Relaxed structures: HfO2

The amount of F in HfO2 was varied, by putting it in place of one O atom (4-fold site) in cells of 24 and 12 atoms. In each cell the atoms and the lattice relaxed.

F substituting for O (4-fold site) in HfO2 (P21/c), 6.25% F, relaxed in PBEsol (VASP):
24
Lattice="4.1583 0.0097 5.1759 -5.124 5.1748 0.0555 -5.0847 -5.1361 0.0048" pbc="T T T"
O -7.399 1.3 0.149
O -2.311 1.411 0.122
O -5.667 -0.832 0.816
O -0.509 -0.823 0.828
Hf -3.881 0.24 1.109
Hf -9.024 0.332 1.171
Hf -1.681 -2.357 1.512
Hf -1.692 2.796 1.621
O -5.078 -3.402 1.833
O -5.069 1.745 1.807
O -3.289 -1.227 2.536
O -3.266 3.934 2.487
O -2.735 -3.875 2.703
O -2.762 1.272 2.726
O -0.952 -1.711 3.392
O -0.969 3.436 3.475
Hf -4.325 -2.804 3.642
Hf -4.358 2.381 3.712
Hf -2.092 -0.178 4.096
Hf 2.934 -0.233 4.112
O -0.408 0.836 4.357
O -5.553 0.896 4.44
F -3.847 -1.253 5.094
O 1.329 -1.302 5.092

F substituting for O (4-fold site) in HfO2 (P21/c), 12.5% F, spin-polarized, relaxed in PBEsol (VASP):
12
Lattice="5.1608 -0.0666 -0.0667 -0.0674 5.1736 0.1287 -0.9948 0.141 5.2442" pbc="T T T"
O 2.701 1.329 0.201
O 4.511 4.307 0.844
Hf 1.146 0.304 1.149
Hf 3.448 2.741 1.559
O -0.034 1.733 1.901
O 1.858 3.905 2.505
O 2.302 1.253 2.775
O 4.295 3.55 3.366
Hf 0.794 2.412 3.729
Hf 3.027 4.877 4.147
O -0.501 0.998 4.47
F 1.044 4.078 5.191
